Relaxed structures from a DFT study of interstitial Mn in Si3N4 (P31c)

They can include metastable forms and reference structures, such as a clean host or a free molecule. Learned potentials proposed many of the starting structures, and made any amorphous part.

A periodic cell (MnN48Si36, charge -4, atomic moments summing to 1.1 μB), relaxed in r2SCAN:
85
Lattice="3.8763 -6.7139 5.6197 -7.7525 0 5.6197 -3.8763 -6.7139 -5.6197" pbc="T T T"
N -3.948 -6.777 -3.912
N -2.675 -8.794 -2.692
N -6.316 -6.7 -2.581
N -2.657 -4.663 -2.54
N -2.183 -10.965 -1.304
N -4.986 -9.352 -1.299
N -8.719 -6.492 -1.302
N -1.122 -2.754 -1.305
Si -3.471 -8.449 -1.187
N -0.97 -6.472 -1.248
Si -5.459 -6.152 -1.18
Si -2.52 -5.632 -1.166
N -5.58 -4.414 -1.215
N -3.842 -6.747 -1.132
N -0.308 -11.628 -0.243
Si -7.908 -7.304 -0.057
Si -1.215 -10.136 -0.028
Si -6.105 -9.612 0.003
Si -0.131 -7.369 0.03
Si -5.209 -3.264 0.004
Si -2.277 -2.93 -0.049
N -2.511 -8.791 0.189
N -6.262 -6.783 0.217
N -2.643 -4.613 0.233
Mn -9.219 -5.038 0.832
Si 0.297 -11.76 1.433
N -5.511 -9.047 1.541
Si -10.334 -7.758 1.548
N -8.692 -7.062 1.525
N -5.001 -4.111 1.525
N -1.757 -2.325 1.511
Si -2.474 -7.859 1.622
Si -5.44 -7.323 1.648
N -0.952 -7.038 1.553
Si -3.531 -5.031 1.644
Si -1.657 -0.593 1.634
N -1.134 -10.68 1.692
N -3.818 -6.73 1.664
N -0.065 -4.448 2.299
N -7.725 -4.544 2.474
N -3.855 -11.168 2.569
Si 1.484 -3.772 2.742
Si -9.186 -3.495 2.676
Si -4.083 -12.866 2.838
Si -0.153 -6.114 2.79
Si -6.162 -3.854 2.783
Si -1.358 -3.428 2.77
Si -2.278 -10.499 2.867
Si -5.218 -10.148 2.894
Si -7.917 -6.229 2.859
N -2.627 -8.806 3.049
N -6.263 -6.708 3.034
N -2.637 -4.577 3.043
N -6.488 -2.188 2.976
N -6.482 -11.302 3.062
N 1.479 -6.554 3.055
N -5.003 -9.182 4.312
N -0.985 -6.368 4.325
N -5.544 -4.401 4.328
Si -3.531 -8.363 4.439
Si -7.448 -1.771 4.377
N -3.824 -6.663 4.463
Si -5.466 -6.137 4.475
Si -2.511 -5.564 4.462
Si 2.376 -5.924 4.563
Si -6.566 -12.272 4.671
N 0.021 -8.957 5.283
N -3.812 -2.28 5.301
N -7.599 -9.026 5.366
Si -0.172 -7.246 5.6
Si -5.199 -3.269 5.611
Si -5.942 -9.756 5.766
N -2.592 -8.794 5.827
N 1.432 -6.719 5.84
N -6.47 -2.114 5.782
N -6.289 -6.679 5.861
N -2.603 -4.567 5.852
N -0.989 -7.008 7.139
N -5.015 -4.074 7.147
N -5.463 -8.849 7.244
N -3.807 -6.649 7.216
Si -2.533 -7.812 7.266
Si -5.451 -7.173 7.324
Si -3.506 -4.967 7.3
N -3.87 -6.873 9.886

A periodic cell (MnN48Si36, charge -4, atomic moments summing to 2.5 μB), relaxed in r2SCAN:
85
Lattice="3.8763 -6.7139 5.6197 -7.7525 0 5.6197 -3.8763 -6.7139 -5.6197" pbc="T T T"
N -3.882 -6.729 -3.938
N -2.691 -8.815 -2.671
N -6.29 -6.688 -2.602
N -2.667 -4.627 -2.508
N -8.773 -6.627 -1.428
N -2.172 -10.985 -1.288
N -4.992 -9.35 -1.285
N -1.115 -2.746 -1.28
Si -3.483 -8.448 -1.169
N -0.981 -6.451 -1.235
Si -5.456 -6.15 -1.185
N -5.569 -4.414 -1.219
N -3.839 -6.743 -1.133
Si -2.531 -5.617 -1.146
N -0.239 -11.608 -0.255
Si -7.941 -7.239 -0.066
Si -1.228 -10.138 -0.023
Si -6.128 -9.593 0.012
Si -0.146 -7.344 0.038
Si -5.207 -3.268 0.005
Si -2.27 -2.922 -0.023
N -2.521 -8.794 0.199
N -6.253 -6.806 0.198
N -2.636 -4.605 0.258
Mn -9.061 -5.035 0.733
Si 0.341 -11.669 1.454
N -8.733 -7.049 1.546
N -5.012 -4.118 1.528
N -1.72 -2.304 1.522
N -5.513 -9.046 1.552
Si -2.485 -7.864 1.635
Si -10.336 -7.796 1.576
Si -5.448 -7.322 1.643
N -0.958 -7.044 1.565
Si -1.604 -0.561 1.622
N -1.162 -10.685 1.679
N -3.824 -6.729 1.669
Si -3.537 -5.03 1.655
N -0.064 -4.455 2.312
N -7.749 -4.54 2.491
N -3.864 -11.184 2.582
Si -9.184 -3.478 2.732
Si -4.071 -12.895 2.796
Si -0.147 -6.121 2.794
Si -6.169 -3.86 2.787
Si 1.486 -3.792 2.753
Si -1.354 -3.424 2.783
Si -2.291 -10.511 2.87
Si -5.223 -10.154 2.896
Si -7.934 -6.231 2.869
N -6.484 -11.306 3.034
N -6.275 -6.7 3.03
N -2.642 -4.568 3.047
N -6.495 -2.196 2.97
N -2.651 -8.819 3.057
N 1.494 -6.555 3.053
N -5.03 -9.195 4.331
N -0.98 -6.369 4.321
N -5.549 -4.4 4.333
Si -7.431 -1.775 4.383
Si -3.552 -8.375 4.454
N -3.83 -6.669 4.46
Si -5.471 -6.137 4.475
Si -2.513 -5.566 4.459
Si -6.519 -12.3 4.597
Si 2.416 -5.923 4.568
N -7.646 -9 5.346
N 0.029 -8.96 5.288
N -3.829 -2.25 5.336
Si -0.15 -7.246 5.581
Si -5.194 -3.266 5.619
Si -6.05 -9.73 5.774
N -2.597 -8.811 5.828
N 1.459 -6.72 5.83
N -2.621 -4.559 5.839
N -6.481 -2.128 5.8
N -6.294 -6.681 5.863
N -0.984 -7.009 7.095
N -5.471 -8.876 7.247
N -3.805 -6.664 7.206
N -5.022 -4.084 7.153
Si -2.522 -7.818 7.259
Si -5.448 -7.189 7.318
Si -3.513 -4.976 7.283
N -3.86 -6.881 9.877

A periodic cell (MnN96Si72, charge +1, atomic moments summing to 3.8 μB), relaxed in r2SCAN:
169
Lattice="0 13.4278 0 11.6288 6.7139 0 -3.8763 6.7139 -11.2395" pbc="T T T"
Si 1.566 17.251 -11.237
Si 2.531 23.582 -11.238
N -2.677 8.854 -11.029
N 1.26 11.32 -11.018
N -2.454 13.394 -11.03
N 5.299 13.408 -11.026
N 1.205 15.563 -11.022
N -2.632 18.027 -11.024
N 5.125 18.031 -11.029
N 1.42 20.119 -11.024
N 5.08 22.278 -11.022
N 2.716 9.332 -9.708
N -1.721 11.112 -9.706
N 2.85 13.126 -9.709
N -1.164 16.042 -9.709
N 6.604 16.072 -9.712
N 2.188 17.828 -9.708
N -1.032 19.84 -9.71
N 6.739 19.808 -9.711
N 6.065 24.542 -9.711
Si 1.322 12.309 -9.594
Si -1.632 12.847 -9.597
Si 6.122 12.847 -9.6
N -0.003 13.425 -9.596
N 7.752 13.431 -9.598
Si 0.311 15.128 -9.599
Si 8.066 15.131 -9.598
Si -2.561 19.019 -9.6
Si 5.192 19.017 -9.597
Si 2.244 19.562 -9.6
N 3.877 20.139 -9.597
Si 4.187 21.843 -9.597
N -0.005 8.956 -8.746
N 3.88 15.668 -8.745
N 7.749 22.374 -8.747
Si -0.223 7.268 -8.435
Si 1.569 9.607 -8.435
Si -1.358 9.986 -8.428
Si 3.66 13.98 -8.435
Si -2.31 16.315 -8.435
Si 5.448 16.324 -8.429
Si 2.526 16.699 -8.433
Si 7.534 20.686 -8.431
Si 6.399 23.412 -8.436
N -2.635 8.824 -8.212
N 1.204 11.293 -8.214
N -2.452 13.449 -8.213
N 5.303 13.455 -8.217
N 1.245 15.542 -8.214
N -2.668 18.004 -8.214
N 5.082 18.009 -8.212
N 1.419 20.163 -8.214
N 5.123 22.25 -8.216
N -1.029 7.02 -6.895
N 2.185 9.029 -6.903
N -1.164 10.809 -6.899
N 6.59 10.806 -6.903
N 2.852 13.733 -6.904
N -1.692 15.738 -6.898
N 6.067 15.743 -6.902
N 2.716 17.522 -6.894
N 6.724 20.442 -6.901
Si 2.249 7.298 -6.798
Si 0.312 11.722 -6.788
Si 8.057 11.726 -6.798
N 0.001 13.425 -6.786
N 7.749 13.426 -6.785
Si -1.628 14.002 -6.79
Si 6.12 14.009 -6.79
Si 1.32 14.541 -6.799
Si 9.063 14.548 -6.789
Si 4.189 18.444 -6.789
N 3.876 20.143 -6.785
Si 5.195 21.264 -6.789
N 3.875 11.189 -5.931
N -0.003 17.899 -5.927
N 7.751 17.901 -5.932
Si -0.215 6.165 -5.636
Si 2.524 10.153 -5.626
Si 5.447 10.537 -5.626
Si 3.655 12.877 -5.626
Si -1.365 16.871 -5.637
Si 6.399 16.867 -5.622
Si 1.569 17.239 -5.631
Si 9.323 17.249 -5.622
Si 7.532 19.59 -5.625
N 1.423 6.693 -5.407
N 5.086 8.849 -5.403
N 1.244 11.311 -5.403
N 8.991 11.312 -5.407
N 5.298 13.407 -5.405
N 1.211 15.557 -5.409
N 8.967 15.558 -5.401
N 5.112 18.021 -5.401
N 9.175 20.126 -5.403
N -1.151 2.65 -4.068
N -0.994 6.349 -4.057
N 2.712 9.326 -4.093
N 6.063 11.115 -4.091
N 2.845 13.127 -4.093
N 6.595 16.045 -4.09
N 2.123 17.831 -4.055
N 9.937 17.829 -4.09
N 6.723 19.829 -4.092
Si 2.256 6.157 -3.989
N 3.879 6.712 -3.978
Si 4.19 8.418 -3.983
Si 1.318 12.303 -3.982
Si 9.055 12.294 -3.985
Si 6.121 12.849 -3.982
N 0 13.428 -3.976
N 7.757 13.425 -3.976
Si 0.326 15.12 -3.991
Si 8.066 15.13 -3.981
Si 5.196 19.015 -3.982
Si 9.997 19.561 -3.983
N 7.721 8.943 -3.135
N 0.001 8.96 -3.133
N 3.881 15.663 -3.131
Mn 0.034 4.312 -2.836
Si -0.226 7.292 -2.799
Si 7.521 7.251 -2.813
Si 1.577 9.61 -2.814
Si 9.272 9.578 -2.812
Si 6.378 9.991 -2.811
Si 3.659 13.971 -2.817
Si 5.457 16.317 -2.812
Si 2.558 16.701 -2.781
Si 10.274 16.707 -2.814
N 1.41 6.712 -2.588
N 5.108 8.83 -2.591
N 1.211 11.293 -2.594
N 8.962 11.283 -2.587
N 5.301 13.45 -2.596
N 9.004 15.536 -2.598
N 1.232 15.568 -2.584
N 5.081 18.004 -2.597
N 9.174 20.174 -2.602
N 2.756 4.081 -1.251
N 6.72 7.017 -1.281
N 2.182 9.023 -1.281
N 9.929 9.026 -1.285
N 6.587 10.805 -1.278
N 2.848 13.738 -1.284
N 10.598 13.748 -1.273
N 6.065 15.743 -1.279
N 10.469 17.522 -1.282
Si 4.213 5.019 -1.16
N 3.878 6.714 -1.166
Si 2.252 7.293 -1.165
Si 9.997 7.283 -1.172
Si 5.192 7.84 -1.167
Si 0.314 11.723 -1.17
Si 8.05 11.729 -1.163
N 0 13.427 -1.169
N 7.748 13.428 -1.165
Si 6.118 14.009 -1.168
Si 1.317 14.543 -1.163
Si 9.058 14.556 -1.167
N 0 4.472 -0.433
N 3.872 11.189 -0.314
N 7.756 17.905 -0.315
Si 1.585 3.818 -0.003
Si 7.53 6.163 -0.001
Si 10.263 10.15 -0.004
Si 2.522 10.153 -0.001
Si 3.652 12.877 -0.002
Si 11.407 12.887 -0.007
Si 9.326 17.252 -0.001

A periodic cell (MnN96Si72, charge -1, atomic moments summing to 3.7 μB), relaxed in r2SCAN:
169
Lattice="0 13.4278 0 11.6288 6.7139 0 -3.8763 6.7139 -11.2395" pbc="T T T"
Si -2.292 10.511 -11.228
Si -1.347 16.849 -11.234
Si 6.398 16.853 -11.226
Si 1.581 17.23 -11.231
Si -0.187 19.555 -11.21
Si 7.537 19.583 -11.232
Si 5.442 23.952 -11.238
N -2.675 8.821 -11.002
N 1.251 11.315 -11.024
N -2.45 13.4 -11.029
N 5.29 13.396 -11.017
N 1.219 15.544 -11.02
N -2.628 18 -11.01
N 5.125 18.025 -11.02
N 1.445 20.102 -11.015
N 5.081 22.265 -11.021
N 2.714 9.327 -9.715
N -1.7 11.103 -9.687
N 2.849 13.111 -9.706
N -1.161 16.026 -9.704
N 6.585 16.032 -9.694
N 2.198 17.816 -9.708
N -1.017 19.806 -9.687
N 6.724 19.835 -9.705
N 6.062 24.531 -9.708
Si 1.316 12.297 -9.603
Si -1.633 12.837 -9.599
Si 6.124 12.839 -9.598
N -0.003 13.415 -9.602
N 7.756 13.414 -9.572
Si 0.316 15.112 -9.604
Si 8.061 15.119 -9.58
Si -2.556 19.004 -9.593
Si 5.196 19.013 -9.59
Si 2.258 19.55 -9.592
N 3.883 20.136 -9.587
Si 4.187 21.839 -9.596
N -0.004 8.943 -8.735
N 3.879 15.652 -8.746
N 7.75 22.375 -8.739
Si -0.221 7.256 -8.424
Si 1.57 9.606 -8.439
Si -1.356 9.979 -8.417
Si 3.661 13.964 -8.433
Si -2.304 16.307 -8.431
Si 5.441 16.314 -8.42
Si 2.526 16.685 -8.434
Si 7.53 20.687 -8.427
Si 6.399 23.41 -8.428
N -2.634 8.82 -8.195
N 1.201 11.288 -8.216
N -2.455 13.45 -8.216
N 5.305 13.441 -8.213
N 1.251 15.521 -8.229
N -2.664 17.996 -8.207
N 5.082 18.002 -8.208
N 1.425 20.163 -8.215
N 5.121 22.251 -8.21
N -1.03 7.011 -6.887
N 2.201 9.046 -6.912
N -1.156 10.792 -6.885
N 6.591 10.813 -6.902
N 2.854 13.707 -6.911
N -1.684 15.737 -6.903
N 6.061 15.738 -6.891
N 2.706 17.511 -6.923
N 6.724 20.443 -6.896
Si 2.25 7.315 -6.802
Si 0.312 11.719 -6.785
Si 8.061 11.726 -6.793
N -0.003 13.416 -6.803
N 7.75 13.425 -6.776
Si -1.627 13.999 -6.788
Si 6.118 14.004 -6.785
Si 1.325 14.526 -6.809
Si 9.065 14.545 -6.773
Si 4.17 18.431 -6.778
N 3.873 20.144 -6.78
Si 5.194 21.265 -6.779
N 3.878 11.196 -5.937
N 7.76 17.893 -5.93
N 0.015 17.895 -5.849
Si -0.201 6.177 -5.617
Si 2.524 10.17 -5.626
Si 5.449 10.557 -5.62
Si 3.648 12.88 -5.607
Si -1.37 16.856 -5.618
Si 6.399 16.87 -5.614
Si 1.62 17.222 -5.572
Si 9.328 17.246 -5.607
Si 7.53 19.581 -5.618
N 1.409 6.773 -5.413
N 5.101 8.87 -5.404
N 1.244 11.32 -5.399
N 8.989 11.312 -5.408
N 5.294 13.407 -5.405
N 1.243 15.529 -5.438
N 8.955 15.557 -5.385
N 5.149 18.051 -5.419
N 9.172 20.112 -5.41
N 2.488 17.948 -4.256
N -1.232 2.558 -4.106
N -1.014 6.374 -4.061
N 2.724 9.357 -4.091
N 6.056 11.126 -4.077
N 2.85 13.111 -4.081
N 6.562 16.047 -4.081
N 9.938 17.831 -4.079
N 6.732 19.831 -4.088
Si 2.311 6.194 -4.041
N 3.924 6.781 -3.975
Si 4.209 8.461 -3.973
Si 1.301 12.334 -3.972
Si 9.045 12.295 -3.982
Si 6.092 12.868 -3.963
N 7.737 13.426 -3.966
N -0.008 13.451 -3.998
Si 8.036 15.132 -3.967
Si 0.374 15.21 -3.954
Si 5.186 19.025 -3.977
Si 10.014 19.578 -3.983
Mn 0.114 4.317 -3.28
N 7.725 8.943 -3.109
N 0.001 8.953 -3.127
N 3.773 15.734 -3.1
Si 7.529 7.25 -2.808
Si -0.199 7.27 -2.8
Si 1.576 9.611 -2.815
Si 9.292 9.575 -2.801
Si 6.394 9.999 -2.799
Si 3.573 14.054 -2.793
Si 5.361 16.323 -2.819
Si 10.272 16.695 -2.812
Si 2.237 16.792 -2.816
N 1.456 6.755 -2.626
N 5.114 8.856 -2.572
N 1.195 11.292 -2.591
N 8.948 11.281 -2.591
N 5.258 13.497 -2.603
N 1.345 15.234 -2.555
N 8.993 15.534 -2.594
N 5.103 18.027 -2.586
N 9.175 20.163 -2.592
N 6.725 7.011 -1.276
N 2.186 9.024 -1.281
N 9.931 9.015 -1.269
N 6.594 10.813 -1.268
N 10.609 13.729 -1.274
N 6.037 15.747 -1.285
N 10.466 17.488 -1.27
N 2.728 4.083 -1.229
Si 4.179 4.993 -1.175
N 3.881 6.708 -1.166
Si 2.258 7.285 -1.177
Si 10.001 7.274 -1.162
Si 5.194 7.827 -1.172
Si 0.305 11.691 -1.154
Si 8.061 11.732 -1.157
N 7.741 13.431 -1.167
N 2.881 13.671 -1.216
Si 6.099 14.018 -1.18
Si 9.066 14.542 -1.17
N -0.023 13.369 -1.099
Si 1.339 14.438 -1.094
N -0.001 4.461 -0.271
N 3.887 11.159 -0.288
N 7.752 17.892 -0.315
Si 7.526 6.15 0.001
Si 6.391 16.864 -0.013

A periodic cell (MnN96Si72, charge -3), relaxed in r2SCAN:
169
Lattice="0 13.4278 0 11.6288 6.7139 0 -3.8763 6.7139 -11.2395" pbc="T T T"
Si -1.361 16.887 -11.183
Si 1.564 17.255 -11.235
Si -0.222 19.604 -11.215
N 1.257 11.33 -11.064
N -2.673 8.854 -11.021
N -2.47 13.422 -11.002
N 5.295 13.412 -11.023
N 1.201 15.565 -11.032
N 5.104 18.025 -11.02
N -2.642 18.054 -10.993
N 1.42 20.124 -11
N 5.081 22.273 -11.025
N 2.711 22.773 -9.809
N -1.698 11.123 -9.716
N 2.846 13.133 -9.726
N -1.148 16.08 -9.655
N 6.583 16.05 -9.714
N 2.181 17.841 -9.696
N -1.021 19.848 -9.68
N 6.72 19.828 -9.705
N 6.052 24.54 -9.71
Si 1.301 12.334 -9.648
Si 6.115 12.847 -9.598
Si -1.637 12.859 -9.604
N 7.744 13.437 -9.578
N -0.013 13.453 -9.619
Si 0.317 15.146 -9.602
Si 8.059 15.139 -9.596
Si -2.553 19.04 -9.571
Si 5.177 19.026 -9.593
N 3.869 20.149 -9.597
Si 4.172 21.851 -9.595
Si 2.226 19.592 -9.525
N -0.022 8.955 -8.791
N 3.87 15.67 -8.748
N 7.757 22.385 -8.748
Si 1.555 9.642 -8.553
Si -0.166 7.268 -8.398
Si -1.352 9.99 -8.442
Si 3.643 13.982 -8.434
Si -2.311 16.328 -8.405
Si 5.439 16.323 -8.434
Si 2.524 16.718 -8.418
Si 7.528 20.695 -8.433
Si 6.395 23.411 -8.425
N 1.147 11.321 -8.298
N -2.647 8.843 -8.209
N 5.288 13.45 -8.22
N -2.455 13.451 -8.214
N 1.25 15.55 -8.214
N -2.673 18.015 -8.194
N 5.073 18.005 -8.212
N 5.144 22.233 -8.23
N 1.457 20.212 -8.142
N 2.3 9.169 -7.143
N -1.049 7.015 -6.902
N -1.149 10.806 -6.911
N 6.592 10.799 -6.896
N 2.847 13.751 -6.902
N -1.719 15.736 -6.876
N 6.078 15.724 -6.923
N 2.718 17.52 -6.882
N 6.752 20.439 -6.896
Si 0.328 11.742 -6.828
Si 8.048 11.718 -6.773
N -0.003 13.449 -6.818
N 7.744 13.423 -6.778
Si -1.628 14.004 -6.793
Si 6.111 13.994 -6.789
Si 9.063 14.547 -6.795
Si 1.318 14.563 -6.785
Si 4.185 18.462 -6.768
N 3.906 20.148 -6.777
Si 5.211 21.265 -6.758
Si 2.349 7.543 -6.548
N 3.894 11.203 -6.055
N 7.784 17.877 -5.961
N -0.027 17.878 -5.936
Si -0.26 6.136 -5.622
Si 2.523 10.109 -5.624
Si 5.405 10.507 -5.622
Si 3.646 12.838 -5.641
Si 6.431 16.842 -5.649
Si -1.366 16.855 -5.603
Si 9.355 17.239 -5.621
Si 1.571 17.283 -5.592
Si 7.562 19.565 -5.634
N 1.266 11.388 -5.471
N 1.349 6.628 -5.402
N 5.113 8.835 -5.389
N 8.983 11.303 -5.389
N 5.288 13.418 -5.402
N 1.2 15.575 -5.399
N 8.972 15.553 -5.403
N 5.164 17.98 -5.426
N 9.202 20.095 -5.41
Mn 1.739 8.409 -4.445
N -1.174 2.605 -4.075
N -1.06 6.398 -4.082
Si 3.907 8.371 -4.061
N 6.051 11.112 -4.1
N 2.853 13.124 -4.098
N 6.604 16.023 -4.11
N 9.956 17.812 -4.082
N 2.19 17.852 -4.079
N 6.809 19.755 -4.086
Si 1.338 12.269 -3.994
Si 9.051 12.298 -3.966
Si 6.104 12.834 -3.983
N 0.012 13.422 -3.975
N 7.738 13.421 -3.97
Si 0.313 15.119 -3.979
Si 8.08 15.117 -3.976
Si 5.283 18.938 -3.976
Si 10.018 19.551 -3.974
Si 2.335 6.257 -3.944
N 4.022 6.57 -3.932
N 3.009 10.015 -3.874
N 0.035 8.917 -3.091
N 7.726 8.947 -3.128
N 3.868 15.649 -3.13
Si -0.205 7.225 -2.799
Si 7.522 7.257 -2.821
Si 9.293 9.596 -2.811
Si 6.312 9.94 -2.84
Si 3.646 13.963 -2.816
Si 5.45 16.273 -2.832
Si 2.52 16.712 -2.835
Si 10.326 16.674 -2.808
Si 1.735 9.691 -2.735
N 5.072 8.772 -2.637
N 1.135 11.332 -2.561
N 8.948 11.282 -2.585
N 5.29 13.439 -2.586
N 1.242 15.541 -2.593
N 9 15.543 -2.589
N 5.146 17.946 -2.577
N 9.183 20.174 -2.596
N 1.358 6.564 -2.481
N 2.73 4.07 -1.281
N 6.714 7.017 -1.287
N 9.918 9.036 -1.274
N 6.566 10.791 -1.294
N 2.847 13.737 -1.267
N 10.574 13.715 -1.269
N 6.076 15.715 -1.308
N 10.464 17.51 -1.265
Si 4.192 5.012 -1.208
N 3.854 6.704 -1.156
Si 2.223 7.3 -1.177
Si 9.991 7.305 -1.168
Si 5.161 7.841 -1.216
N 2.166 9.042 -1.17
Si 8.037 11.709 -1.171
N 7.743 13.415 -1.164
Si 6.114 13.988 -1.156
Si 9.06 14.542 -1.169
Si 1.316 14.554 -1.168
Si 0.289 11.741 -1.145
N -0.014 13.448 -1.137
N -0.005 4.473 -0.307
N 3.864 11.202 -0.279
N 7.763 17.917 -0.35
Si 6.409 16.882 -0.071
Si 1.575 3.828 -0.012
Si 7.527 6.171 -0.019
Si 10.266 10.164 -0.002
Si 11.405 12.88 -0.004
Si 9.317 17.24 -0.004

A periodic cell (MnN96Si72, charge -2, atomic moments summing to 3 μB), relaxed in r2SCAN:
169
Lattice="0 13.4278 0 11.6288 6.7139 0 -3.8763 6.7139 -11.2395" pbc="T T T"
Si -2.286 10.509 -11.233
Si -1.346 16.848 -11.227
Si 6.41 16.853 -11.232
Si 1.589 17.219 -11.222
Si -0.17 19.54 -11.177
Si 7.54 19.581 -11.223
Si 5.445 23.949 -11.231
N -2.678 8.82 -11.004
N 1.256 11.309 -11.021
N -2.449 13.402 -11.013
N 5.295 13.398 -11.015
N 1.223 15.535 -11.015
N -2.626 17.999 -11.002
N 5.129 18.021 -11.019
N 1.458 20.092 -11.002
N 5.083 22.264 -11.012
N 2.718 9.325 -9.712
N -1.696 11.092 -9.682
N 2.854 13.103 -9.706
N -1.159 16.019 -9.702
N 6.593 16.029 -9.695
N 2.209 17.805 -9.701
N -1.002 19.789 -9.654
N 6.731 19.831 -9.694
N 6.065 24.529 -9.702
Si 1.318 12.291 -9.602
Si -1.631 12.827 -9.591
Si 6.13 12.838 -9.597
N -0.002 13.407 -9.599
N 7.764 13.409 -9.567
Si 0.318 15.102 -9.6
Si 8.067 15.114 -9.576
Si -2.547 18.999 -9.581
Si 5.205 19.005 -9.585
Si 2.272 19.541 -9.585
N 3.894 20.129 -9.583
Si 4.19 21.833 -9.589
N 0.003 8.931 -8.72
N 3.887 15.64 -8.748
N 7.752 22.371 -8.737
Si -0.209 7.241 -8.387
Si 1.576 9.603 -8.435
Si -1.349 9.969 -8.411
Si 3.666 13.953 -8.43
Si -2.301 16.3 -8.427
Si 5.448 16.308 -8.419
Si 2.533 16.672 -8.427
Si 7.536 20.683 -8.417
Si 6.402 23.406 -8.42
N -2.623 8.804 -8.19
N 1.198 11.283 -8.216
N -2.451 13.442 -8.207
N 5.314 13.437 -8.21
N 1.258 15.505 -8.231
N -2.67 17.986 -8.201
N 5.087 17.994 -8.207
N 1.445 20.162 -8.211
N 5.124 22.248 -8.204
N -1.013 6.999 -6.852
N 2.222 9.057 -6.916
N -1.154 10.784 -6.879
N 6.593 10.805 -6.891
N 2.856 13.689 -6.916
N -1.684 15.736 -6.903
N 6.068 15.736 -6.889
N 2.715 17.5 -6.927
N 6.732 20.444 -6.888
Si 2.269 7.325 -6.803
Si 0.312 11.714 -6.781
Si 8.064 11.722 -6.782
N -0.007 13.406 -6.808
N 7.756 13.422 -6.77
Si -1.626 14 -6.776
Si 6.125 14.001 -6.778
Si 1.327 14.509 -6.805
Si 9.086 14.53 -6.758
Si 4.171 18.424 -6.773
N 3.885 20.139 -6.786
Si 5.2 21.258 -6.772
N 3.883 11.192 -5.936
N 0.026 17.884 -5.878
N 7.769 17.89 -5.927
Si -0.156 6.157 -5.555
Si 2.527 10.173 -5.616
Si 5.447 10.546 -5.608
Si 3.649 12.874 -5.6
Si -1.363 16.857 -5.613
Si 6.407 16.869 -5.61
Si 1.638 17.193 -5.556
Si 9.334 17.244 -5.596
Si 7.526 19.575 -5.606
N 1.428 6.816 -5.424
N 5.095 8.858 -5.394
N 1.242 11.32 -5.396
N 8.991 11.315 -5.401
N 5.294 13.402 -5.404
N 1.261 15.505 -5.446
N 8.961 15.552 -5.377
N 5.167 18.056 -5.425
N 9.168 20.109 -5.404
N 2.597 17.906 -4.291
N 2.723 9.361 -4.082
N 6.05 11.125 -4.07
N 2.855 13.093 -4.08
N -1.254 15.969 -4.127
N 6.575 16.05 -4.077
N 9.945 17.836 -4.072
N 6.716 19.833 -4.084
Si 2.224 6.128 -4.037
N -1.04 6.387 -4.038
N 3.874 6.762 -3.962
Si 4.191 8.432 -3.967
Si 9.038 12.298 -3.972
Si 1.29 12.353 -3.972
N 7.722 13.426 -3.959
N -0.004 13.481 -3.987
Si 8.039 15.128 -3.961
Si 5.153 19.025 -3.976
Si 10.032 19.595 -3.981
Si 6.071 12.873 -3.945
Si 0.413 15.315 -3.914
Mn 0.281 4.44 -3.496
N -0.001 8.949 -3.111
N 7.733 8.944 -3.097
N 3.805 15.736 -3.1
Si 7.529 7.249 -2.81
Si -0.209 7.266 -2.78
Si 1.574 9.614 -2.809
Si 9.312 9.586 -2.81
Si 6.394 9.991 -2.797
Si 3.504 14.077 -2.775
Si 5.377 16.324 -2.815
Si 10.274 16.698 -2.807
Si 2.246 16.766 -2.832
N 1.438 6.749 -2.589
N 5.114 8.844 -2.573
N 1.192 11.296 -2.59
N 8.934 11.28 -2.588
N 5.233 13.498 -2.592
N 1.488 15.107 -2.583
N 8.994 15.535 -2.584
N 5.119 18.029 -2.578
N 9.173 20.155 -2.587
N 6.728 7.011 -1.274
N 2.191 9.026 -1.274
N 9.951 9.014 -1.276
N 6.592 10.802 -1.262
N 10.601 13.731 -1.253
N 6.048 15.742 -1.279
N 10.468 17.486 -1.261
N 2.734 4.071 -1.229
Si 4.18 4.985 -1.176
N 3.882 6.702 -1.154
Si 2.26 7.284 -1.165
Si 10.006 7.274 -1.165
Si 5.193 7.819 -1.171
Si 0.308 11.689 -1.151
Si 8.058 11.725 -1.156
N 7.737 13.425 -1.162
N 2.897 13.649 -1.166
Si 6.089 14.009 -1.181
Si 9.059 14.54 -1.162
N -0.019 13.367 -1.087
Si 1.361 14.418 -1.078
N 0.007 4.463 -0.262
N 3.896 11.147 -0.265
N 7.757 17.891 -0.309
Si 7.53 6.151 -0.001
Si 6.397 16.859 -0.011
